Relaxed structures: WSeTe

The amount of Nb in a sheet of WSeTe was varied, by putting it in place of one W atom in cells of 36, 21 and 12 atoms. In each cell the atoms and the in-plane lattice relaxed.

Nb substituting for W in a sheet of WSeTe, 8.33% Nb, relaxed in PBE (GPAW):
36
Lattice="10.3222 5.9595 0 -10.3222 5.9595 0 0 0 16.5175" pbc="T T F"
Se -6.871 3.966 6.509
Se -3.435 3.969 6.518
Se 0 4.02 6.488
Se 3.435 3.969 6.518
Se 6.871 3.966 6.509
Se -8.561 6.929 6.488
Se -5.15 6.947 6.509
Se 5.15 6.947 6.509
Se 8.561 6.929 6.488
Se -1.721 6.965 6.509
Se 1.721 6.965 6.509
Se 0 9.94 6.518
Nb 0 1.987 8.122
W -8.583 4.958 8.138
W -5.156 4.964 8.139
W -1.718 4.986 8.138
W 1.718 4.986 8.138
W 5.156 4.964 8.139
W 8.583 4.958 8.138
W -6.865 7.934 8.138
W -3.441 7.946 8.14
W 3.441 7.946 8.14
W 6.865 7.934 8.138
W 0 7.951 8.139
Te -6.874 3.969 10.008
Te -3.432 3.968 9.997
Te 0 3.997 10.021
Te 3.432 3.968 9.997
Te 6.874 3.969 10.008
Te -8.581 6.941 10.021
Te -5.154 6.948 10.008
Te 5.154 6.948 10.008
Te 8.581 6.941 10.021
Te -1.72 6.961 10.008
Te 1.72 6.961 10.008
Te 0 9.943 9.997

Nb substituting for W in a sheet of WSeTe, 14.3% Nb, spin-polarized, relaxed in PBE (GPAW):
21
Lattice="8.6373 -2.992 0 -1.7275 8.9761 0 0 0 16.5175" pbc="T T F"
Se 6.859 -2.021 6.509
Se 1.776 0.966 6.509
Se 5.207 0.992 6.518
Se 0.003 4.047 6.509
Se 3.438 3.97 6.518
Se 6.902 4.013 6.518
Se 1.727 6.981 6.508
W 5.154 -0.999 8.14
Nb 0 1.995 8.108
W 3.492 1.976 8.135
W 6.908 2.037 8.135
W 1.74 5.012 8.14
W 5.147 4.964 8.135
W 0.016 7.955 8.14
Te 6.884 -2.009 10.006
Te 1.753 0.983 10.006
Te 5.205 0.996 10.001
Te 0 4.019 10.006
Te 3.442 3.971 10.001
Te 6.9 4.01 10.001
Te 1.727 6.981 10.018

Nb substituting for W in a sheet of WSeTe, 25% Nb, relaxed in PBE (GPAW):
12
Lattice="6.9639 0 0 -3.482 6.0309 0 0 0 16.5175" pbc="T T F"
Se 1.767 0.99 6.515
Se 5.197 0.99 6.515
Se 0 4.051 6.515
Se 3.482 4.021 6.553
Nb 0 2.01 8.116
W 3.482 1.987 8.132
W -1.72 5.038 8.132
W 1.72 5.038 8.132
Te 1.756 0.997 10.011
Te 5.208 0.997 10.011
Te 0 4.037 10.011
Te 3.482 4.021 9.964
